Relaxed structures: CdHg2Zn3Se6

In CdHg2Zn3Se6, every Cd atom was replaced by Mg or Pb. Each began in the structure of CdHg2Zn3Se6, and the atoms and the lattice relaxed within its symmetry.

CdHg2Zn3Se6 (Pmm2), relaxed in HSE06 (VASP):
{"group": "Pmm2", "cell": {"a": 4.176, "b": 4.178, "c": 17.949}, "sites": [["Cd", "1d", 0.5, 0.5, 0.5051], ["Hg", "1a", 0, 0, 0.3237], ["Hg", "1d", 0.5, 0.5, 0.8381], ["Se", "1b", 0, 0.5, 0.2321], ["Se", "1b", 0, 0.5, 0.5957], ["Se", "1b", 0, 0.5, 0.9298], ["Se", "1c", 0.5, 0, 0.0809], ["Se", "1c", 0.5, 0, 0.4151], ["Se", "1c", 0.5, 0, 0.7465], ["Zn", "1a", 0, 0, 0.0049], ["Zn", "1a", 0, 0, 0.6713], ["Zn", "1d", 0.5, 0.5, 0.1569]]}

MgHg2Zn3Se6 (Pmm2), relaxed in PBEsol (VASP):
{"group": "Pmm2", "cell": {"a": 4.122, "b": 4.129, "c": 17.68}, "sites": [["Hg", "1a", 0, 0, 0.3269], ["Hg", "1d", 0.5, 0.5, 0.8364], ["Mg", "1d", 0.5, 0.5, 0.505], ["Se", "1b", 0, 0.5, 0.2338], ["Se", "1b", 0, 0.5, 0.5912], ["Se", "1b", 0, 0.5, 0.9301], ["Se", "1c", 0.5, 0, 0.0819], ["Se", "1c", 0.5, 0, 0.4204], ["Se", "1c", 0.5, 0, 0.7433], ["Zn", "1a", 0, 0, 0.0053], ["Zn", "1a", 0, 0, 0.6675], ["Zn", "1d", 0.5, 0.5, 0.1582]]}

MgHg2Zn3Se6 (Pmm2), relaxed in r2SCAN (VASP):
{"group": "Pmm2", "cell": {"a": 4.139, "b": 4.145, "c": 17.798}, "sites": [["Hg", "1a", 0, 0, 0.3275], ["Hg", "1d", 0.5, 0.5, 0.8361], ["Mg", "1d", 0.5, 0.5, 0.5052], ["Se", "1b", 0, 0.5, 0.2338], ["Se", "1b", 0, 0.5, 0.5903], ["Se", "1b", 0, 0.5, 0.9303], ["Se", "1c", 0.5, 0, 0.082], ["Se", "1c", 0.5, 0, 0.4217], ["Se", "1c", 0.5, 0, 0.7425], ["Zn", "1a", 0, 0, 0.0054], ["Zn", "1a", 0, 0, 0.6669], ["Zn", "1d", 0.5, 0.5, 0.1582]]}

PbHg2Zn3Se6 (Pmm2), unstable to distortion according to a learned potential, relaxed in PBEsol (VASP):
{"group": "Pmm2", "cell": {"a": 4.162, "b": 4.171, "c": 18.529}, "sites": [["Hg", "1a", 0, 0, 0.308], ["Hg", "1d", 0.5, 0.5, 0.8457], ["Pb", "1d", 0.5, 0.5, 0.505], ["Se", "1b", 0, 0.5, 0.2199], ["Se", "1b", 0, 0.5, 0.6158], ["Se", "1b", 0, 0.5, 0.9341], ["Se", "1c", 0.5, 0, 0.0771], ["Se", "1c", 0.5, 0, 0.3963], ["Se", "1c", 0.5, 0, 0.7578], ["Zn", "1a", 0, 0, 0.0048], ["Zn", "1a", 0, 0, 0.6866], ["Zn", "1d", 0.5, 0.5, 0.1487]]}

PbHg2Zn3Se6 (Pmm2), unstable to distortion according to a learned potential, relaxed in r2SCAN (VASP):
{"group": "Pmm2", "cell": {"a": 4.183, "b": 4.19, "c": 18.697}, "sites": [["Hg", "1a", 0, 0, 0.3076], ["Hg", "1d", 0.5, 0.5, 0.8458], ["Pb", "1d", 0.5, 0.5, 0.5051], ["Se", "1b", 0, 0.5, 0.2193], ["Se", "1b", 0, 0.5, 0.616], ["Se", "1b", 0, 0.5, 0.9345], ["Se", "1c", 0.5, 0, 0.077], ["Se", "1c", 0.5, 0, 0.3963], ["Se", "1c", 0.5, 0, 0.7578], ["Zn", "1a", 0, 0, 0.0049], ["Zn", "1a", 0, 0, 0.687], ["Zn", "1d", 0.5, 0.5, 0.1485]]}

PbHg2Zn3Se6 (Pmm2), held on the lattice of CdHg2Zn3Se6, relaxed in HSE06 (VASP):
{"group": "Pmm2", "cell": {"a": 4.173, "b": 4.174, "c": 17.956}, "sites": [["Hg", "1a", 0, 0, 0.3075], ["Hg", "1d", 0.5, 0.5, 0.846], ["Pb", "1d", 0.5, 0.5, 0.5049], ["Se", "1b", 0, 0.5, 0.2199], ["Se", "1b", 0, 0.5, 0.616], ["Se", "1b", 0, 0.5, 0.934], ["Se", "1c", 0.5, 0, 0.0769], ["Se", "1c", 0.5, 0, 0.3955], ["Se", "1c", 0.5, 0, 0.7584], ["Zn", "1a", 0, 0, 0.0049], ["Zn", "1a", 0, 0, 0.6874], ["Zn", "1d", 0.5, 0.5, 0.1487]]}

PbHg2Zn3Se6 (Pmm2), held on the lattice of CdHg2Zn3Se6, relaxed in PBEsol (VASP):
{"group": "Pmm2", "cell": {"a": 4.136, "b": 4.139, "c": 17.807}, "sites": [["Hg", "1a", 0, 0, 0.3071], ["Hg", "1d", 0.5, 0.5, 0.8462], ["Pb", "1d", 0.5, 0.5, 0.5053], ["Se", "1b", 0, 0.5, 0.2186], ["Se", "1b", 0, 0.5, 0.617], ["Se", "1b", 0, 0.5, 0.9348], ["Se", "1c", 0.5, 0, 0.0768], ["Se", "1c", 0.5, 0, 0.3956], ["Se", "1c", 0.5, 0, 0.7579], ["Zn", "1a", 0, 0, 0.0052], ["Zn", "1a", 0, 0, 0.6874], ["Zn", "1d", 0.5, 0.5, 0.1481]]}

PbHg2Zn3Se6 (Pmm2), held on the lattice of CdHg2Zn3Se6, relaxed in r2SCAN (VASP):
{"group": "Pmm2", "cell": {"a": 4.154, "b": 4.158, "c": 17.98}, "sites": [["Hg", "1a", 0, 0, 0.3067], ["Hg", "1d", 0.5, 0.5, 0.8464], ["Pb", "1d", 0.5, 0.5, 0.5054], ["Se", "1b", 0, 0.5, 0.2181], ["Se", "1b", 0, 0.5, 0.6172], ["Se", "1b", 0, 0.5, 0.9352], ["Se", "1c", 0.5, 0, 0.0767], ["Se", "1c", 0.5, 0, 0.3956], ["Se", "1c", 0.5, 0, 0.758], ["Zn", "1a", 0, 0, 0.0052], ["Zn", "1a", 0, 0, 0.6878], ["Zn", "1d", 0.5, 0.5, 0.1477]]}
